Relaxed structures: Y2Sc5InN8

One point defect at a time was put into Y2Sc5InN8: N vacancy (site 6 of 8); Sc vacancy (site 2 of 5); Y vacancy (site 2 of 2). The perfect cell has 48 atoms. Its lattice was held, and the atoms relaxed.

Y2Sc5InN8 (R3m), relaxed in r2SCAN:
{"group": "R3m", "cell": {"a": 3.273, "c": 63.825}, "sites": [["In", "3a", 0, 0, 0.7493], ["N", "3a", 0, 0, 0.0614], ["N", "3a", 0, 0, 0.1838], ["N", "3a", 0, 0, 0.3149], ["N", "3a", 0, 0, 0.4373], ["N", "3a", 0, 0, 0.5626], ["N", "3a", 0, 0, 0.6885], ["N", "3a", 0, 0, 0.8102], ["N", "3a", 0, 0, 0.9413], ["Sc", "3a", 0, 0, 0.0017], ["Sc", "3a", 0, 0, 0.1234], ["Sc", "3a", 0, 0, 0.3753], ["Sc", "3a", 0, 0, 0.497], ["Sc", "3a", 0, 0, 0.6282], ["Y", "3a", 0, 0, 0.252], ["Y", "3a", 0, 0, 0.8732]]}

Y2Sc5InN8 (R3m), relaxed in PBEsol:
{"group": "R3m", "cell": {"a": 3.253, "c": 63.366}, "sites": [["In", "3a", 0, 0, 0.2507], ["N", "3a", 0, 0, 0.0586], ["N", "3a", 0, 0, 0.1897], ["N", "3a", 0, 0, 0.3116], ["N", "3a", 0, 0, 0.4374], ["N", "3a", 0, 0, 0.5625], ["N", "3a", 0, 0, 0.6851], ["N", "3a", 0, 0, 0.8162], ["N", "3a", 0, 0, 0.9388], ["Sc", "3a", 0, 0, 0.3718], ["Sc", "3a", 0, 0, 0.503], ["Sc", "3a", 0, 0, 0.6248], ["Sc", "3a", 0, 0, 0.8766], ["Sc", "3a", 0, 0, 0.9984], ["Y", "3a", 0, 0, 0.1268], ["Y", "3a", 0, 0, 0.748]]}

A neutral N vacancy (site 6 of 8) in Y2Sc5InN8 (R3m), 48-atom cell, relaxed in r2SCAN:
47
Lattice="4.91 -2.8348 0 4.91 2.8348 0 -1.6367 0.9449 21.275" pbc="T T T"
N 3.274 -1.891 1.165
N 1.639 0.944 1.162
N 4.912 0.943 1.162
Sc 1.636 -0.945 2.475
Sc 4.909 -0.945 2.474
Sc 3.273 1.891 2.474
N 0.001 -0.001 3.735
N 3.277 -0.001 3.738
N 6.549 -0.002 3.738
Y 3.274 -1.89 5.192
Y 1.635 0.945 5.191
Y 4.909 0.946 5.191
N 1.64 -0.947 6.654
N 4.91 -0.945 6.654
N 3.273 1.89 6.654
Y 0.003 -0.002 8.069
Y 3.269 -0.001 8.07
Y 6.545 0.004 8.07
N 3.279 -1.893 9.581
N 4.901 0.94 9.58
N 1.637 0.955 9.58
Sc 1.636 -0.944 10.831
Sc 4.91 -0.945 10.761
Sc 3.274 1.89 10.761
N 0.012 -0.007 12.168
N 3.257 -0.007 12.167
N 6.545 0.018 12.167
Sc 3.382 -1.953 13.34
Sc 4.802 0.882 13.337
Sc 1.637 1.07 13.337
N 4.908 -0.942 14.622
N 3.27 1.89 14.622
In 0.027 -0.015 16.017
In 3.248 -0.015 16.018
In 6.547 0.029 16.018
N 3.289 -1.899 17.343
N 4.896 0.936 17.343
N 1.637 0.962 17.343
Sc 1.636 -0.945 18.645
Sc 4.909 -0.945 18.622
Sc 3.273 1.89 18.622
N 0.006 -0.003 19.867
N 3.27 -0.004 19.867
N 6.548 0.005 19.867
Sc 3.274 -1.89 21.196
Sc 1.636 0.946 21.196
Sc 4.909 0.945 21.196

A neutral N vacancy (site 6 of 8) in Y2Sc5InN8 (R3m), 48-atom cell, relaxed in PBEsol:
47
Lattice="4.8793 -2.8171 0 4.8793 2.8171 0 -1.6264 0.939 21.1218" pbc="T T T"
N 3.254 -1.879 1.16
N 1.629 0.939 1.156
N 4.881 0.937 1.156
Sc 1.626 -0.938 2.455
Sc 4.878 -0.939 2.455
Sc 3.252 1.879 2.455
N 0.001 -0.001 3.707
N 3.256 -0.001 3.709
N 6.508 -0.002 3.709
Y 3.253 -1.878 5.152
Y 1.624 0.939 5.152
Y 4.878 0.941 5.152
N 1.63 -0.941 6.606
N 4.879 -0.938 6.605
N 3.252 1.878 6.605
Y 0.003 -0.002 8.011
Y 3.249 -0.001 8.011
Y 6.505 0.004 8.011
N 3.257 -1.881 9.512
N 1.626 0.949 9.512
N 4.871 0.934 9.512
Sc 4.879 -0.94 10.684
Sc 3.253 1.878 10.684
Sc 1.626 -0.939 10.751
N 0.012 -0.007 12.077
N 3.236 -0.008 12.076
N 6.504 0.018 12.076
Sc 3.358 -1.939 13.241
Sc 4.775 0.878 13.239
Sc 1.627 1.06 13.239
N 4.878 -0.935 14.504
N 3.249 1.878 14.504
In 0.032 -0.018 15.898
In 3.224 -0.017 15.901
In 6.506 0.034 15.901
N 3.27 -1.888 17.229
N 4.865 0.93 17.23
N 1.627 0.956 17.23
Sc 1.626 -0.939 18.516
Sc 4.879 -0.939 18.491
Sc 3.253 1.879 18.491
N 0.006 -0.004 19.729
N 3.25 -0.004 19.729
N 6.508 0.005 19.729
Sc 3.253 -1.878 21.045
Sc 1.626 0.94 21.044
Sc 4.878 0.939 21.044

A neutral Sc vacancy (site 2 of 5) in Y2Sc5InN8 (R3m), 48-atom cell, spin-polarized, relaxed in r2SCAN:
47
Lattice="4.91 -2.8348 0 4.91 2.8348 0 -1.6367 0.9449 21.275" pbc="T T T"
N 3.274 -1.736 1.091
N 1.504 0.868 1.091
N 5.044 0.868 1.091
Sc 1.637 -0.946 2.436
Sc 4.911 -0.945 2.436
N 3.273 -0.148 3.812
N 0.128 0.074 3.812
N 6.419 0.074 3.813
Y 8.183 0.913 5.138
Y 1.664 0.961 5.138
Y 4.882 0.961 5.138
N 3.273 1.89 6.638
N 1.636 -0.945 6.659
N 4.91 -0.945 6.659
Y 0.009 0.006 8.075
Y 3.273 -0.011 8.075
Y 6.537 0.006 8.075
N 1.637 0.946 9.545
N 4.909 0.945 9.545
N 8.183 0.944 9.545
Sc 1.636 -0.945 10.827
Sc 4.91 -0.945 10.827
Sc 3.273 1.89 10.821
N 0.001 0 12.111
N 3.273 -0.001 12.111
N 6.546 0 12.111
Sc 1.637 0.946 13.407
Sc 4.91 0.945 13.407
Sc 8.183 0.944 13.407
N 1.637 -0.945 14.635
N 4.91 -0.945 14.635
N 3.273 1.89 14.634
In 0 0 16.014
In 3.273 0 16.014
In 6.547 0 16.02
N 1.637 0.948 17.351
N 4.913 0.943 17.352
N 8.181 0.943 17.351
Sc 4.891 -0.956 18.637
Sc 1.637 -0.923 18.637
Sc 3.293 1.879 18.637
N 0 0 19.836
N 3.274 0 19.836
N 6.547 0 19.9
Sc 4.956 0.918 21.242
Sc 8.137 0.918 21.242
Sc 1.637 0.998 21.242

A neutral Sc vacancy (site 2 of 5) in Y2Sc5InN8 (R3m), 48-atom cell, spin-polarized, relaxed in PBEsol:
47
Lattice="4.8793 -2.8171 0 4.8793 2.8171 0 -1.6264 0.939 21.1218" pbc="T T T"
N 3.253 -1.725 1.075
N 1.494 0.862 1.075
N 5.012 0.862 1.075
Sc 1.627 -0.939 2.434
Sc 4.88 -0.939 2.434
N 3.253 -0.156 3.778
N 0.135 0.078 3.778
N 6.37 0.078 3.778
Y 8.132 0.9 5.088
Y 1.66 0.959 5.088
Y 4.845 0.959 5.088
N 1.626 -0.939 6.612
N 4.879 -0.939 6.612
N 3.253 1.878 6.606
Y 0.009 0.006 8.007
Y 3.253 -0.011 8.007
Y 6.496 0.006 8.007
N 1.627 0.94 9.484
N 4.879 0.939 9.483
N 8.132 0.938 9.484
Sc 1.626 -0.939 10.741
Sc 4.879 -0.939 10.741
Sc 3.253 1.878 10.736
N 0.001 0 12.026
N 3.253 -0.001 12.026
N 6.505 0 12.027
Sc 1.627 0.94 13.302
Sc 4.879 0.939 13.302
Sc 8.132 0.939 13.302
N 1.627 -0.939 14.523
N 4.879 -0.939 14.523
N 3.253 1.878 14.522
In 0 0 15.899
In 3.253 0 15.899
In 6.506 0 15.903
N 1.627 0.943 17.244
N 4.883 0.937 17.244
N 8.129 0.937 17.244
Sc 1.627 -0.919 18.511
Sc 4.862 -0.949 18.511
Sc 3.27 1.868 18.511
N 0 0 19.698
N 3.253 0 19.698
N 6.506 0 19.757
Sc 4.926 0.912 21.095
Sc 8.086 0.912 21.095
Sc 1.627 0.992 21.095

A neutral Y vacancy (site 2 of 2) in Y2Sc5InN8 (R3m), 48-atom cell, spin-polarized, relaxed in r2SCAN:
47
Lattice="4.91 -2.8348 0 4.91 2.8348 0 -1.6367 0.9449 21.275" pbc="T T T"
N 3.274 -1.891 1.154
N 1.637 0.944 1.154
N 4.911 0.945 1.154
Sc 1.653 -0.954 2.474
Sc 4.911 -0.928 2.474
Sc 3.259 1.88 2.474
N 0.002 -0.001 3.716
N 3.275 0 3.699
N 6.548 -0.001 3.699
Y 3.301 -1.906 5.241
Y 1.611 0.928 5.241
Y 4.912 0.976 5.241
N 1.749 -1.01 6.551
N 4.911 -0.816 6.553
N 3.162 1.825 6.553
Y 3.271 0 8.111
Y 6.546 0.002 8.111
N 3.159 -1.824 9.656
N 4.909 0.815 9.655
N 1.749 1.011 9.655
Sc 4.908 -0.989 10.767
Sc 1.597 -0.922 10.768
Sc 3.311 1.913 10.767
N -0.001 0.001 12.125
N 3.272 0.001 12.181
N 6.545 0.001 12.181
Sc 3.258 -1.881 13.37
Sc 4.909 0.929 13.369
Sc 1.65 0.954 13.369
N 1.634 -0.943 14.656
N 4.909 -0.947 14.656
N 3.275 1.892 14.656
In 0 0 15.985
In 3.273 0 15.988
In 6.546 0 15.988
N 3.273 -1.89 17.365
N 1.637 0.945 17.364
N 4.91 0.945 17.364
Sc 1.637 -0.945 18.594
Sc 4.91 -0.946 18.593
Sc 3.274 1.89 18.593
N 0.001 -0.001 19.877
N 3.274 0.001 19.877
N 6.546 -0.001 19.877
Sc 3.274 -1.89 21.18
Sc 1.638 0.945 21.17
Sc 4.911 0.944 21.17

A neutral Y vacancy (site 2 of 2) in Y2Sc5InN8 (R3m), 48-atom cell, spin-polarized, relaxed in PBEsol (doubtful):
47
Lattice="4.8793 -2.8171 0 4.8793 2.8171 0 -1.6264 0.939 21.1218" pbc="T T T"
N 3.253 -1.878 1.145
N 1.627 0.939 1.144
N 4.88 0.939 1.144
Sc 1.639 -0.946 2.463
Sc 4.88 -0.926 2.463
Sc 3.242 1.871 2.463
N 0.001 0 3.666
N 3.253 0 3.665
N 6.506 0 3.665
Y 3.286 -1.897 5.213
Y 1.594 0.92 5.213
Y 4.879 0.976 5.213
N 1.746 -1.008 6.504
N 4.879 -0.801 6.504
N 3.133 1.809 6.504
Y 3.253 0 8.039
Y 6.506 0 8.039
N 3.136 -1.811 9.587
N 4.879 0.805 9.586
N 1.742 1.006 9.586
Sc 4.879 -0.984 10.686
Sc 1.587 -0.916 10.686
Sc 3.291 1.9 10.686
N -0.001 0 12.033
N 3.252 0 12.086
N 6.505 0 12.086
Sc 3.239 -1.87 13.266
Sc 1.64 0.947 13.266
Sc 4.879 0.924 13.266
N 1.623 -0.937 14.538
N 4.879 -0.942 14.538
N 3.255 1.88 14.538
In 0 0 15.87
In 3.253 0 15.873
In 6.505 0 15.873
N 3.253 -1.878 17.254
N 1.627 0.939 17.254
N 4.88 0.938 17.254
Sc 1.627 -0.939 18.467
Sc 4.879 -0.94 18.467
Sc 3.253 1.878 18.467
N 0.001 -0.001 19.741
N 3.253 0.001 19.741
N 6.505 -0.001 19.741
Sc 3.253 -1.878 21.033
Sc 1.627 0.939 21.026
Sc 4.88 0.939 21.026
